Relaxed structures: CaAlSi

Biaxial strain was applied to CaAlSi in the (0001) plane. Positive strain is tensile. Indices refer to the conventional cell of the ordered crystal (P-6m2). The atoms and the rest of the lattice relaxed, so that the only stress is the imposed one.

CaAlSi (P-6m2), relaxed in PBE (Quantum ESPRESSO):
{"group": "P-6m2", "cell": {"a": 4.205, "c": 4.371}, "sites": [["Al", "1f", "2/3", "1/3", 0.5], ["Ca", "1a", 0, 0, 0], ["Si", "1d", "1/3", "2/3", 0.5]]}

CaAlSi (P-6m2), relaxed in PBE+rVV10L (VASP):
{"group": "P-6m2", "cell": {"a": 4.202, "c": 4.342}, "sites": [["Al", "1f", "2/3", "1/3", 0.5], ["Ca", "1a", 0, 0, 0], ["Si", "1d", "1/3", "2/3", 0.5]]}

CaAlSi (P-6m2), +0.5% biaxial strain in the (0001) plane, relaxed in PBE (Quantum ESPRESSO):
{"group": "P-6m2", "cell": {"a": 4.226, "c": 4.361}, "sites": [["Al", "1f", "2/3", "1/3", 0.5], ["Ca", "1a", 0, 0, 0], ["Si", "1d", "1/3", "2/3", 0.5]]}

CaAlSi (P-6m2), +0.5% biaxial strain in the (0001) plane, relaxed in r2SCAN (GPAW):
{"group": "P-6m2", "cell": {"a": 4.216, "c": 4.399}, "sites": [["Al", "1f", "2/3", "1/3", 0.5], ["Ca", "1a", 0, 0, 0], ["Si", "1d", "1/3", "2/3", 0.5]]}

CaAlSi (P-6m2), +1% biaxial strain in the (0001) plane, relaxed in PBE (Quantum ESPRESSO):
{"group": "P-6m2", "cell": {"a": 4.247, "c": 4.351}, "sites": [["Al", "1f", "2/3", "1/3", 0.5], ["Ca", "1a", 0, 0, 0], ["Si", "1d", "1/3", "2/3", 0.5]]}

CaAlSi (P-6m2), +1% biaxial strain in the (0001) plane, relaxed in r2SCAN (GPAW):
{"group": "P-6m2", "cell": {"a": 4.237, "c": 4.388}, "sites": [["Al", "1f", "2/3", "1/3", 0.5], ["Ca", "1a", 0, 0, 0], ["Si", "1d", "1/3", "2/3", 0.5]]}

CaAlSi (P-6m2), +1.5% biaxial strain in the (0001) plane, relaxed in PBE (Quantum ESPRESSO):
{"group": "P-6m2", "cell": {"a": 4.268, "c": 4.342}, "sites": [["Al", "1f", "2/3", "1/3", 0.5], ["Ca", "1a", 0, 0, 0], ["Si", "1d", "1/3", "2/3", 0.5]]}

CaAlSi (P-6m2), +1.5% biaxial strain in the (0001) plane, relaxed in PBE+rVV10L (VASP):
{"group": "P-6m2", "cell": {"a": 4.265, "c": 4.312}, "sites": [["Al", "1f", "2/3", "1/3", 0.5], ["Ca", "1a", 0, 0, 0], ["Si", "1d", "1/3", "2/3", 0.5]]}

CaAlSi (P-6m2), +1.5% biaxial strain in the (0001) plane, relaxed in r2SCAN (GPAW):
{"group": "P-6m2", "cell": {"a": 4.258, "c": 4.379}, "sites": [["Al", "1f", "2/3", "1/3", 0.5], ["Ca", "1a", 0, 0, 0], ["Si", "1d", "1/3", "2/3", 0.5]]}

CaAlSi (P-6m2), +1.5% biaxial strain in the (0001) plane, other dimensions held, relaxed in PBE (Quantum ESPRESSO):
{"group": "P-6m2", "cell": {"a": 4.268, "c": 4.371}, "sites": [["Al", "1f", "2/3", "1/3", 0.5], ["Ca", "1a", 0, 0, 0], ["Si", "1d", "1/3", "2/3", 0.5]]}

CaAlSi (P-6m2), +1.5% biaxial strain in the (0001) plane, other dimensions held, relaxed in r2SCAN (GPAW):
{"group": "P-6m2", "cell": {"a": 4.258, "c": 4.41}, "sites": [["Al", "1f", "2/3", "1/3", 0.5], ["Ca", "1a", 0, 0, 0], ["Si", "1d", "1/3", "2/3", 0.5]]}
